Crystal record: Y2Cu3Al2 (C2/m)

This crystal was derived from Y2Cu3Ga2 (C2/m) by replacing Ga by Al.

Method
We optimised the atoms and lattice with plane-wave r2SCAN in our DFT code, keeping the symmetry. For comparison we relaxed it with the hybrid HSE06 (our DFT code) and PBEsol (our DFT code).

Computing times, on virtual CPUs of a shared AMD EPYC server
Method | k-points | One run
r2SCAN (our DFT code) | 10×10×6 | 2.1 min on 1 CPU
PBEsol (our DFT code) | 10×10×6 | 85 s on 1 CPU
r2SCAN+SOC (our DFT code) | 10×10×6 | 2.3 min on 4 CPUs
HSE06 (our DFT code) | 8×8×5 | 2.3 min on 6 CPUs
One run is the wall time to compute the 7-atom cell from scratch, at fixed geometry with those k-points, plus any analysis of its bands, orbitals and charges, which differs between methods.

HSE06 tends to make a metal's bands too wide and its moments too large, so a GGA is often nearer to measurement. The density of states is a broadened average over interpolated bands, and can be 20% or more from the value at the Fermi level itself.

Properties
Property | Method and value
Formation energy (eV/atom) | r2SCAN gives −0.372, HSE06 gives −0.378, PBEsol gives −0.354
Volume per atom (Å³) | r2SCAN gives 18.19, HSE06 gives 18.65, PBEsol gives 17.73
Bulk modulus (GPa) | r2SCAN gives 87, PBEsol gives 90
Density of states within 0.4 eV of E_F (states/eV per atom) | r2SCAN gives 0.56, HSE06 gives 0.44, PBEsol gives 0.61
Shear modulus (GPa) | r2SCAN gives 39, PBEsol gives 39
Debye temperature from elasticity (K) | r2SCAN gives 337, PBEsol gives 335

It has no band gap in r2SCAN. It has none in HSE06 either. GAM in the program VASP disagrees on the formation energy, giving −0.173 eV/atom.

Stability
At 0 K, PBEsol finds no imaginary vibration at the zone centre.

Structure
The crystal is monoclinic (C2/m). Its primitive cell in POSCAR format:
Y2Cu3Al2
1.0
5.2929 -2.0542 -0.1122
5.2929 2.0542 -0.1122
-2.7242 0 5.9122
Cu Al Y
3 2 2
Direct
0 0 0
0.0982 0.0982 0.4238
0.9018 0.9018 0.5762
0.3601 0.3601 0.7604
0.6399 0.6399 0.2396
0.3544 0.3544 0.241
0.6456 0.6456 0.759